Ca6IrAg5 (Cmmm)

The starting structure is a calculated one from the Alexandria database (agm006095687).

How was it computed?
r2SCAN: meta-GGA DFT (our DFT code), gave the structure
HSE06: hybrid DFT (our DFT code), at the r2SCAN geometry
PBEsol: plane-wave DFT (our DFT code), relaxed for itself
MACE-MPA-0: machine-learned potential, relaxed for itself

Computing times, on virtual CPUs of a shared AMD EPYC server
Method | k-points | One run
r2SCAN (our DFT code) | 6×6×4 | 1.7 min on 1 CPU
r2SCAN (VASP) | 6×6×4 | not given
PBEsol (our DFT code) | 6×6×4 | 73 s on 1 CPU
r2SCAN+D3(BJ)-ATM (our DFT code) | 6×6×4 | 70 s on 1 CPU
HSE06 (our DFT code) | 6×6×4 | 76 s on 8 CPUs
HSEsol (our DFT code) | 6×6×4 | 71 s on 8 CPUs
MACE-MPA-0 | n/a | under 1 s on 1 CPU
One run is the wall time to compute the 12-atom cell from scratch, at fixed geometry with those k-points, plus any analysis of its bands, orbitals and charges, which differs between methods.

HSE06 tends to make a metal's bands too wide and its moments too large, so a GGA is often nearer to measurement. The density of states is a broadened average over interpolated bands, and can be 20% or more from the value at the Fermi level itself.

Where are the atoms?
data_Ca6IrAg5
_symmetry_space_group_name_H-M 'Cmmm'
_symmetry_Int_Tables_number 65
_cell_length_a 5.103
_cell_length_b 15.308
_cell_length_c 7.343
_cell_angle_alpha 90
_cell_angle_beta 90
_cell_angle_gamma 90
loop_
_atom_site_label
_atom_site_fract_x
_atom_site_fract_y
_atom_site_fract_z
Ca1 0 0 0.2314
Ca2 0 0.3424 0.2407
Ag1 0 0.5 0.5
Ag2 0 0.1741 0
Ag3 0 0.1707 0.5
Ir1 0 0.5 0

What does the calculation predict?
Property | r2SCAN | HSE06 | PBEsol | MACE-MPA-0
Formation energy (eV/atom) | −0.285 | n/a | −0.271 | −0.326
Volume per atom (Å³) | 23.90 | n/a | 23.08 | 24.52
Bulk modulus (GPa) | n/a | n/a | 48 | 37
Density of states within 0.4 eV of E_F (states/eV per atom) | 0.55 | 0.47 | 0.56 | n/a
Highest phonon at Γ (cm⁻¹) | n/a | n/a | 209 | 188

It has no band gap in r2SCAN. It has none in HSE06 or HSEsol either.

What is known of its stability?
At 0 K, PBEsol finds no imaginary vibration at the zone centre.